Relaxed structures: Mg2Si2P3As

In Mg2Si2P3As, every Mg atom was replaced by Be or Cd. Each began in the structure of Mg2Si2P3As, and the atoms and the lattice relaxed within its symmetry.

Mg2Si2P3As (C2), relaxed in LDA (Quantum ESPRESSO):
{"group": "C2", "cell": {"a": 11.628, "b": 5.706, "c": 5.75, "beta": 119.02}, "sites": [["As", "2a", 0, 0.2928, 0], ["Mg", "4c", 0.1296, 0.001, 0.8722], ["P", "2b", 0, 0.72, 0.5], ["P", "4c", 0.2496, 0.7611, 0.2925], ["Si", "4c", 0.127, 0.5136, 0.3823]]}

Be2Si2P3As (C2), relaxed in LDA (Quantum ESPRESSO):
{"group": "C2", "cell": {"a": 11.4, "b": 5.109, "c": 5.115, "beta": 116.48}, "sites": [["As", "2a", 0, 0.2361, 0], ["Be", "4c", 0.1283, 0.0011, 0.8699], ["P", "2b", 0, 0.7773, 0.5], ["P", "4c", 0.25, 0.2591, 0.7659], ["Si", "4c", 0.1269, 0.5152, 0.3829]]}

Cd2Si2P3As (C2), relaxed in r2SCAN (VASP):
{"group": "C2", "cell": {"a": 12.001, "b": 5.729, "c": 5.77, "beta": 118.16}, "sites": [["As", "2a", 0, 0.2994, 0], ["Cd", "4c", 0.1288, 0.0007, 0.8709], ["P", "2b", 0, 0.7136, 0.5], ["P", "4c", 0.2496, 0.7613, 0.2975], ["Si", "4c", 0.1272, 0.5136, 0.3824]]}

Cd2Si2P3As (C2), relaxed in LDA (Quantum ESPRESSO):
{"group": "C2", "cell": {"a": 11.938, "b": 5.623, "c": 5.662, "beta": 117.78}, "sites": [["As", "2a", 0, 0.2933, 0], ["Cd", "4c", 0.1293, 0.0004, 0.8703], ["P", "2b", 0, 0.7189, 0.5], ["P", "4c", 0.2494, 0.7617, 0.292], ["Si", "4c", 0.127, 0.5139, 0.3822]]}

Cd2Si2P3As (C2), held on the lattice of Mg2Si2P3As, relaxed in r2SCAN (VASP):
{"group": "C2", "cell": {"a": 11.762, "b": 5.743, "c": 5.782, "beta": 118.83}, "sites": [["As", "2a", 0, 0.2995, 0], ["Cd", "4c", 0.129, 0.0005, 0.8711], ["P", "2b", 0, 0.7136, 0.5], ["P", "4c", 0.2496, 0.7614, 0.2975], ["Si", "4c", 0.1272, 0.5136, 0.3824]]}

Cd2Si2P3As (C2), held on the lattice of Mg2Si2P3As, relaxed in PBEsol (VASP):
{"group": "C2", "cell": {"a": 11.682, "b": 5.763, "c": 5.807, "beta": 119.16}, "sites": [["As", "2a", 0, 0.2962, 0], ["Cd", "4c", 0.1293, 0.0003, 0.8707], ["P", "2b", 0, 0.7167, 0.5], ["P", "4c", 0.2494, 0.7617, 0.2944], ["Si", "4c", 0.1273, 0.5137, 0.3824]]}

Cd2Si2P3As (C2), held on the lattice of Mg2Si2P3As, relaxed in LDA (Quantum ESPRESSO):
{"group": "C2", "cell": {"a": 11.628, "b": 5.706, "c": 5.75, "beta": 119.02}, "sites": [["As", "2a", 0, 0.2943, 0], ["Cd", "4c", 0.1295, 0.0003, 0.8705], ["P", "2b", 0, 0.7183, 0.5], ["P", "4c", 0.2494, 0.7618, 0.2926], ["Si", "4c", 0.1272, 0.5137, 0.3822]]}
